Relaxed structures: LaNiO2

In LaNiO2, one Ni atom in 8 was replaced by Al, Cr or Sn. All runs used one cell of 32 atoms, in which the atoms and the lattice relaxed.

Al substituting for Ni in LaNiO2 (P4/mmm), 1 in 8, spin-polarized, relaxed in r2SCAN:
{"group": "I4mm", "cell": {"a": 7.879, "c": 13.557}, "sites": [["Al", "2a", 0, 0, 0.607], ["La", "8c", 0.2463, 0.2463, 0.9979], ["La", "8c", 0.2465, 0.2465, 0.2513], ["Ni", "2a", 0, 0, 0.1236], ["Ni", "2a", 0, 0, 0.4058], ["Ni", "2a", 0, 0, 0.8721], ["Ni", "4b", 0, 0.5, 0.1249], ["Ni", "4b", 0, 0.5, 0.3767], ["O", "8d", 0, 0.2355, 0.6298], ["O", "8d", 0, 0.2493, 0.8748], ["O", "8d", 0, 0.2501, 0.3733], ["O", "8d", 0, 0.2517, 0.1245]]}

Al substituting for Ni in LaNiO2 (P4/mmm), 1 in 8, spin-polarized, relaxed in PBEsol:
{"group": "I4mm", "cell": {"a": 7.788, "c": 13.428}, "sites": [["Al", "2a", 0, 0, 0.6074], ["La", "8c", 0.246, 0.246, 0.9981], ["La", "8c", 0.2461, 0.2461, 0.2511], ["Ni", "2a", 0, 0, 0.1234], ["Ni", "2a", 0, 0, 0.4095], ["Ni", "2a", 0, 0, 0.8676], ["Ni", "4b", 0, 0.5, 0.1253], ["Ni", "4b", 0, 0.5, 0.3759], ["O", "8d", 0, 0.2392, 0.6292], ["O", "8d", 0, 0.2495, 0.8739], ["O", "8d", 0, 0.2503, 0.1247], ["O", "8d", 0, 0.2515, 0.3751]]}

Al substituting for Ni in LaNiO2 (P4/mmm), 1 in 8, spin-polarized, relaxed in HSE06:
{"group": "I4mm", "cell": {"a": 7.904, "c": 13.46}, "sites": [["Al", "2a", 0, 0, 0.6077], ["La", "8c", 0.2465, 0.2465, 0.9979], ["La", "8c", 0.2468, 0.2468, 0.2514], ["Ni", "2a", 0, 0, 0.1242], ["Ni", "2a", 0, 0, 0.4015], ["Ni", "2a", 0, 0, 0.8733], ["Ni", "4b", 0, 0.5, 0.125], ["Ni", "4b", 0, 0.5, 0.3766], ["O", "8d", 0, 0.2339, 0.6305], ["O", "8d", 0, 0.2493, 0.8759], ["O", "8d", 0, 0.2496, 0.3723], ["O", "8d", 0, 0.2524, 0.1243]]}

Cr substituting for Ni in LaNiO2 (P4/mmm), 1 in 8, spin-polarized, relaxed in r2SCAN:
{"group": "I4/mmm", "cell": {"a": 7.914, "c": 13.495}, "sites": [["Cr", "2b", 0, 0, 0.5], ["La", "16m", 0.246, 0.246, 0.1262], ["Ni", "2a", 0, 0, 0], ["Ni", "4c", 0, 0.5, 0], ["Ni", "4d", 0, 0.5, 0.25], ["Ni", "4e", 0, 0, 0.2566], ["O", "8i", 0, 0.2499, 0], ["O", "8j", 0, 0.2471, 0.5], ["O", "16n", 0, 0.2502, 0.2502]]}

Cr substituting for Ni in LaNiO2 (P4/mmm), 1 in 8, spin-polarized, relaxed in PBEsol:
{"group": "I4/mmm", "cell": {"a": 7.804, "c": 13.405}, "sites": [["Cr", "2b", 0, 0, 0.5], ["La", "16m", 0.2468, 0.2468, 0.126], ["Ni", "2a", 0, 0, 0], ["Ni", "4c", 0, 0.5, 0], ["Ni", "4d", 0, 0.5, 0.25], ["Ni", "4e", 0, 0, 0.2607], ["O", "8i", 0, 0.2482, 0], ["O", "8j", 0, 0.2486, 0.5], ["O", "16n", 0, 0.2509, 0.2502]]}

Cr substituting for Ni in LaNiO2 (P4/mmm), 1 in 8, spin-polarized, relaxed in HSE06:
{"group": "I4/mmm", "cell": {"a": 7.945, "c": 13.388}, "sites": [["Cr", "2b", 0, 0, 0.5], ["La", "16m", 0.245, 0.245, 0.1263], ["Ni", "2a", 0, 0, 0], ["Ni", "4c", 0, 0.5, 0], ["Ni", "4d", 0, 0.5, 0.25], ["Ni", "4e", 0, 0, 0.2534], ["O", "8i", 0, 0.2503, 0], ["O", "8j", 0, 0.2458, 0.5], ["O", "16n", 0, 0.2498, 0.2503]]}

Sn substituting for Ni in LaNiO2 (P4/mmm), 1 in 8, spin-polarized, relaxed in r2SCAN:
{"group": "I4/mmm", "cell": {"a": 8.014, "c": 13.433}, "sites": [["La", "16m", 0.2426, 0.2426, 0.1269], ["Ni", "2a", 0, 0, 0], ["Ni", "4c", 0, 0.5, 0], ["Ni", "4d", 0, 0.5, 0.25], ["Ni", "4e", 0, 0, 0.2777], ["O", "8i", 0, 0.2459, 0], ["O", "8j", 0, 0.266, 0.5], ["O", "16n", 0, 0.2501, 0.2491], ["Sn", "2b", 0, 0, 0.5]]}

Sn substituting for Ni in LaNiO2 (P4/mmm), 1 in 8, spin-polarized, relaxed in PBEsol (doubtful):
{"group": "I4/mmm", "cell": {"a": 7.898, "c": 13.353}, "sites": [["La", "16m", 0.2429, 0.2429, 0.1277], ["Ni", "2a", 0, 0, 0], ["Ni", "4c", 0, 0.5, 0], ["Ni", "4d", 0, 0.5, 0.25], ["Ni", "4e", 0, 0, 0.2831], ["O", "8i", 0, 0.2465, 0], ["O", "8j", 0, 0.2697, 0.5], ["O", "16n", 0, 0.2512, 0.251], ["Sn", "2b", 0, 0, 0.5]]}

Sn substituting for Ni in LaNiO2 (P4/mmm), 1 in 8, spin-polarized, relaxed in HSE06:
{"group": "I4/mmm", "cell": {"a": 8.033, "c": 13.363}, "sites": [["La", "16m", 0.2422, 0.2422, 0.1268], ["Ni", "2a", 0, 0, 0], ["Ni", "4c", 0, 0.5, 0], ["Ni", "4d", 0, 0.5, 0.25], ["Ni", "4e", 0, 0, 0.2732], ["O", "8i", 0, 0.2467, 0], ["O", "8j", 0, 0.2636, 0.5], ["O", "16n", 0, 0.2496, 0.2473], ["Sn", "2b", 0, 0, 0.5]]}
